Crystal record: VTi2GeSi5 (I4mm)

This crystal was derived from VW2GeSi5 (I4mm; itself made from WSi2 by substitution) by replacing W by Ti.

How was it computed?
The geometry is from PBE (Quantum ESPRESSO, 70 Ry cutoff) under symmetry constraints. Values from the machine-learned potential PET-OMat-S and PW91 (VASP) follow a separate relaxation.

Computing times, on virtual CPUs of a shared server
Method | k-points | One run
PBE (Quantum ESPRESSO) | 10×10×10 | 5.2 min on 8 CPUs
PW91 (VASP) | 10×10×10 | not given
PET-OMat-S | n/a | under 1 s on 1 CPU
One run is the wall time to compute the 9-atom cell from scratch, at fixed geometry with those k-points, plus any analysis of its bands, orbitals and charges, which differs between methods.

The density of states is a broadened average over interpolated bands, and can be 20% or more from the value at the Fermi level itself.

What does the calculation predict?
Property | PBE | PET-OMat-S | PW91
Formation energy (eV/atom) | −0.331 | −0.329 | −0.289
Volume per atom (Å³) | 14.17 | 14.19 | 14.24
Density of states at E_F (states/eV per atom) | 0.68 | n/a | 0.69

It has no band gap in PBE, and the states at the Fermi level are mainly Ti d and V d.

What is known of its stability?
At 0 K, PET-OMat-S finds it unstable against strain.

Where are the atoms?
The crystal is tetragonal (I4mm). Its primitive cell in POSCAR format:
VTi2GeSi5
1.0
0 -3.2112 0
-3.2112 0 0
1.6056 -1.6056 -12.3633
Si V Ge Ti
5 1 1 2
Direct
0.8905 0.1095 0.219
0.776 0.224 0.4481
0.2237 0.7763 0.5525
0.1064 0.8936 0.7872
0.5542 0.4458 0.8916
0.0022 0.9978 0.9956
0.4482 0.5518 0.1037
0.3338 0.6662 0.3325
0.6651 0.3349 0.6698